Relaxed structures: PtSi2C2Sn

Films of PtSi2C2Sn with (010) faces were cut to different thicknesses. Each has the bulk's composition, and bare surfaces. Indices refer to the conventional cell of the ordered crystal (Imm2). The in-plane lattice was held at the bulk's, and all atoms relaxed.

The (010) surface of PtSi2C2Sn (Imm2), 4.8 Å film, relaxed in PBE:
18
Lattice="17.4035 0 0 0 3.0748 0 0 0 16.2302" pbc="T T F"
Sn 12.509 0 6.277
Pt 14.711 1.537 6.375
C 2.207 1.537 6.489
C 9.045 1.537 6.537
Si 1.365 0 6.789
Si 8.159 0 6.811
Pt 6.176 0 8.115
C 11.234 0 8.115
C 17.367 0 8.115
Sn 3.789 1.537 8.115
Si 10.181 1.537 8.115
Si 16.242 1.537 8.115
Si 1.365 0 9.441
Si 8.159 0 9.419
C 2.207 1.537 9.741
C 9.045 1.537 9.693
Pt 14.711 1.537 9.855
Sn 12.509 0 9.953

The (010) surface of PtSi2C2Sn (Imm2), 6.5 Å film, relaxed in PBE:
24
Lattice="17.4035 0 0 0 3.0748 0 0 0 17.8452" pbc="T T F"
C 2.358 1.537 6.083
Si 1.539 0 6.412
Sn 12.198 0 6.671
Pt 14.403 1.537 6.663
C 9.073 1.537 7.005
Si 8.131 0 7.176
Sn 3.986 1.537 7.553
C 0.158 0 7.657
Si 16.466 1.537 7.791
Pt 6.139 0 8.301
C 11.16 0 8.618
Si 10.107 1.537 8.569
C 2.459 1.537 9.227
Si 1.406 0 9.276
Pt 14.841 1.537 9.545
Si 7.764 0 10.054
C 8.859 1.537 10.188
Sn 12.688 0 10.292
Si 16.833 1.537 10.669
C 0.372 0 10.841
Pt 5.701 0 11.183
Sn 3.496 1.537 11.174
Si 10.241 1.537 11.434
C 11.059 0 11.763

The (010) surface of PtSi2C2Sn (Imm2), 8.1 Å film, relaxed in PBE:
30
Lattice="17.4035 0 0 0 3.0748 0 0 0 19.4603" pbc="T T F"
Sn 12.552 0 6.247
C 2.229 1.537 6.407
C 8.834 1.537 6.64
Pt 14.732 1.537 6.599
Si 1.454 0 6.811
Si 7.968 0 6.931
Sn 3.834 1.537 7.899
C 11.157 0 7.961
Si 10.104 1.537 8.054
C 0.164 0 8.165
Si 16.46 1.537 8.186
Pt 6.067 0 8.255
Si 1.384 0 9.73
Si 7.988 0 9.73
Sn 12.496 0 9.73
C 2.46 1.537 9.73
C 9.124 1.537 9.73
Pt 14.733 1.537 9.73
Pt 6.067 0 11.205
C 0.164 0 11.296
Si 16.46 1.537 11.274
Si 10.104 1.537 11.406
C 11.157 0 11.499
Sn 3.834 1.537 11.561
Si 7.968 0 12.529
Si 1.454 0 12.649
C 8.834 1.537 12.82
Pt 14.732 1.537 12.861
C 2.229 1.537 13.053
Sn 12.552 0 13.213

The (010) surface of PtSi2C2Sn (Imm2), 9.7 Å film, relaxed in PBE:
36
Lattice="17.4035 0 0 0 3.0748 0 0 0 21.0754" pbc="T T F"
C 2.274 1.537 6.232
Sn 12.367 0 6.415
Si 1.492 0 6.623
Pt 14.557 1.537 6.744
C 8.856 1.537 6.858
Si 7.953 0 7.086
Sn 3.92 1.537 7.683
C 0.183 0 7.957
Si 16.506 1.537 8.09
C 11.115 0 8.227
Si 10.067 1.537 8.298
Pt 6.086 0 8.42
C 2.484 1.537 9.446
Si 1.43 0 9.531
Pt 14.755 1.537 9.664
Sn 12.543 0 9.907
Si 7.931 0 9.978
C 9.057 1.537 9.97
C 0.356 0 11.106
Si 16.633 1.537 11.097
Sn 3.841 1.537 11.169
Pt 6.053 0 11.411
Si 10.132 1.537 11.545
C 11.186 0 11.629
Pt 14.788 1.537 12.656
Si 1.366 0 12.777
C 2.414 1.537 12.849
Si 7.804 0 12.985
C 8.885 1.537 13.118
Sn 12.622 0 13.393
Si 16.655 1.537 13.989
C 0.155 0 14.217
Pt 5.855 0 14.332
Si 10.194 1.537 14.452
Sn 3.665 1.537 14.66
C 10.976 0 14.843
